Relaxed structures: Sn3Si6C

Films of Sn3Si6C were cut with (010) or (100) faces. Each has the bulk's composition, and bare surfaces. Indices refer to the conventional cell of the ordered crystal (Imm2). The in-plane lattice was held at the bulk's, and all atoms relaxed.

The (100) surface of Sn3Si6C (Imm2), 7.8 Å film, relaxed in r2SCAN:
40
Lattice="28.3749 0 0 0 3.9234 0 0 0 18.8372" pbc="T T F"
Si 5.551 1.962 5.019
Si 6.681 0 5.653
C 12.308 1.962 6.028
Sn 9.177 0 6.2
Sn 13.272 0 6.256
Si 10.748 1.962 6.919
Si 4.233 1.962 6.978
Si 27.234 1.962 7.02
Si 0.11 0 7.243
Sn 18.04 1.962 7.154
Sn 2.661 0 7.401
Sn 21.757 1.962 7.817
Si 19.726 0 7.941
Si 7.308 0 8.177
Si 14.645 0 8.446
Si 5.938 1.962 8.596
C 10.766 1.962 8.824
Si 15.87 1.962 8.938
Sn 11.954 0 9.419
Si 23.208 0 9.368
Sn 26.141 1.962 9.419
Si 9.021 1.962 9.469
Si 1.683 0 9.899
C 24.954 0 10.013
Si 20.125 0 10.241
Si 0.457 1.962 10.391
Si 21.495 1.962 10.66
Si 5.538 1.962 10.896
Sn 7.569 0 11.02
Sn 16.849 1.962 11.436
Si 14.297 1.962 11.594
Sn 3.853 0 11.683
Si 13.047 0 11.817
Si 18.421 0 11.859
Si 24.935 0 11.918
Sn 23.364 1.962 12.637
Sn 27.459 1.962 12.581
C 26.496 0 12.809
Si 20.868 1.962 13.184
Si 19.738 0 13.818

The (100) surface of Sn3Si6C (Imm2), 7.8 Å film, relaxed in PBEsol:
40
Lattice="28.3073 0 0 0 3.9094 0 0 0 18.8372" pbc="T T F"
Si 5.511 1.955 4.992
Si 6.622 0 5.705
C 12.3 1.955 5.811
Sn 9.174 0 6.023
Sn 13.254 0 6.072
Si 10.765 1.955 6.75
Si 4.248 1.955 6.993
Si 27.18 1.955 7.197
Sn 2.662 0 7.362
Sn 17.986 1.955 7.365
Si 0.133 0 7.64
Sn 21.746 1.955 7.898
Si 19.732 0 7.965
Si 7.396 0 8.121
Si 14.535 0 8.316
Si 5.968 1.955 8.575
C 10.752 1.955 8.64
Si 15.682 1.955 8.966
Si 8.932 1.955 9.145
Sn 11.88 0 9.256
Sn 26.034 1.955 9.581
Si 23.086 0 9.692
Si 1.528 0 9.872
C 24.905 0 10.198
Si 20.122 0 10.262
Si 0.382 1.955 10.522
Si 21.55 1.955 10.716
Sn 7.592 0 10.94
Si 5.578 1.955 10.872
Si 14.287 1.955 11.197
Sn 3.832 0 11.472
Sn 16.816 1.955 11.475
Si 13.026 0 11.641
Si 18.402 0 11.845
Si 24.918 0 12.087
Sn 23.328 1.955 12.814
Sn 27.408 1.955 12.765
C 26.454 0 13.027
Si 20.776 1.955 13.132
Si 19.665 0 13.845
